Relaxed structures: SiN2

The amount of Cd in SiN2 was varied, by putting it in place of one Si atom in cells of 48, 24 and 12 atoms. In each cell the atoms and the lattice relaxed.

SiN2 (Pa-3), relaxed in PBEsol (our DFT code):
{"group": "Pa-3", "cell": {"a": 4.441}, "sites": [["N", "8c", 0.0948, 0.5948, 0.9052], ["Si", "4a", 0, 0, 0]]}

SiN2 (Pa-3), relaxed in AM05 (VASP):
{"group": "Pa-3", "cell": {"a": 4.437}, "sites": [["N", "8c", 0.0948, 0.5948, 0.9052], ["Si", "4a", 0, 0, 0]]}

SiN2 (Pa-3), relaxed in r2SCAN0 (our DFT code):
{"group": "Pa-3", "cell": {"a": 4.407}, "sites": [["N", "8c", 0.0952, 0.5952, 0.9048], ["Si", "4a", 0, 0, 0]]}

Cd substituting for Si in SiN2 (Pa-3), 6.25% Cd, spin-polarized, relaxed in PBEsol (our DFT code):
{"group": "R-3", "cell": {"a": 12.69, "c": 7.766}, "sites": [["Cd", "3a", 0, 0, 0], ["N", "6c", 0, 0, 0.4051], ["N", "18f", 0.0004, 0.5002, 0.5946], ["N", "18f", 0.0218, 0.8734, 0.148], ["N", "18f", 0.0219, 0.3854, 0.1348], ["N", "18f", 0.0324, 0.8137, 0.4703], ["N", "18f", 0.0537, 0.2006, 0.2005], ["Si", "9e", 0, 0.5, 0], ["Si", "18f", 0.0002, 0.2519, 0.999], ["Si", "18f", 0.0831, 0.1675, 0.6647]]}

Cd substituting for Si in SiN2 (Pa-3), 6.25% Cd, spin-polarized, relaxed in r2SCAN (our DFT code):
{"group": "R-3", "cell": {"a": 12.69, "c": 7.765}, "sites": [["Cd", "3a", 0, 0, 0], ["N", "6c", 0, 0, 0.404], ["N", "18f", 0.0004, 0.5002, 0.5955], ["N", "18f", 0.0212, 0.8728, 0.1479], ["N", "18f", 0.0214, 0.3851, 0.1344], ["N", "18f", 0.0328, 0.8144, 0.4701], ["N", "18f", 0.0534, 0.2008, 0.2006], ["Si", "9e", 0, 0.5, 0], ["Si", "18f", 0.0003, 0.252, 0.9989], ["Si", "18f", 0.083, 0.1676, 0.6646]]}

Cd substituting for Si in SiN2 (Pa-3), 6.25% Cd, spin-polarized, relaxed in HSE06 (our DFT code):
{"group": "R-3", "cell": {"a": 12.634, "c": 7.73}, "sites": [["Cd", "3a", 0, 0, 0], ["N", "6c", 0, 0, 0.405], ["N", "18f", 0.0004, 0.5002, 0.5946], ["N", "18f", 0.0218, 0.3853, 0.135], ["N", "18f", 0.0219, 0.8736, 0.1478], ["N", "18f", 0.0324, 0.8137, 0.4702], ["N", "18f", 0.0535, 0.2006, 0.2004], ["Si", "9e", 0, 0.5, 0], ["Si", "18f", 0.0002, 0.2521, 0.9991], ["Si", "18f", 0.0832, 0.1676, 0.6644]]}

Cd substituting for Si in SiN2 (Pa-3), 6.25% Cd, spin-polarized, relaxed in r2SCAN0 (our DFT code):
{"group": "R-3", "cell": {"a": 12.593, "c": 7.704}, "sites": [["Cd", "3a", 0, 0, 0], ["N", "6c", 0, 0, 0.4046], ["N", "18f", 0.0004, 0.5002, 0.595], ["N", "18f", 0.0215, 0.3852, 0.1348], ["N", "18f", 0.0216, 0.8735, 0.1476], ["N", "18f", 0.0325, 0.814, 0.47], ["N", "18f", 0.0533, 0.2006, 0.2005], ["Si", "9e", 0, 0.5, 0], ["Si", "18f", 0.0002, 0.2521, 0.9992], ["Si", "18f", 0.0832, 0.1676, 0.6643]]}

Cd substituting for Si in SiN2 (Pa-3), 12.5% Cd, relaxed in PBEsol (our DFT code):
{"group": "R-3", "cell": {"a": 6.416, "c": 15.677}, "sites": [["Cd", "3a", 0, 0, 0], ["N", "6c", 0, 0, 0.2015], ["N", "6c", 0, 0, 0.2961], ["N", "18f", 0.0373, 0.6251, 0.7404], ["N", "18f", 0.0462, 0.779, 0.5672], ["Si", "3b", 0, 0, 0.5], ["Si", "9d", 0, 0.5, 0.5], ["Si", "9e", 0, 0.5, 0]]}

Cd substituting for Si in SiN2 (Pa-3), 12.5% Cd, relaxed in r2SCAN (our DFT code):
{"group": "R-3", "cell": {"a": 6.419, "c": 15.678}, "sites": [["Cd", "3a", 0, 0, 0], ["N", "6c", 0, 0, 0.2009], ["N", "6c", 0, 0, 0.2965], ["N", "18f", 0.0373, 0.6265, 0.7403], ["N", "18f", 0.0455, 0.7786, 0.5671], ["Si", "3b", 0, 0, 0.5], ["Si", "9d", 0, 0.5, 0.5], ["Si", "9e", 0, 0.5, 0]]}

Cd substituting for Si in SiN2 (Pa-3), 25% Cd, relaxed in PBEsol (our DFT code):
{"group": "R-3", "cell": {"a": 6.524, "c": 8.004}, "sites": [["Cd", "3a", 0, 0, 0], ["N", "6c", 0, 0, 0.406], ["N", "18f", 0.0383, 0.4194, 0.5191], ["Si", "9e", 0, 0.5, 0]]}

Cd substituting for Si in SiN2 (Pa-3), 25% Cd, relaxed in AM05 (VASP):
{"group": "R-3", "cell": {"a": 6.526, "c": 8.005}, "sites": [["Cd", "3a", 0, 0, 0], ["N", "6c", 0, 0, 0.4061], ["N", "18f", 0.037, 0.4181, 0.5184], ["Si", "9e", 0, 0.5, 0]]}

Cd substituting for Si in SiN2 (Pa-3), 25% Cd, relaxed in LDA (CP2K):
{"group": "R-3", "cell": {"a": 6.49, "c": 7.956}, "sites": [["Cd", "3a", 0, 0, 0], ["N", "6c", 0, 0, 0.4059], ["N", "18f", 0.0382, 0.419, 0.519], ["Si", "9e", 0, 0.5, 0]]}
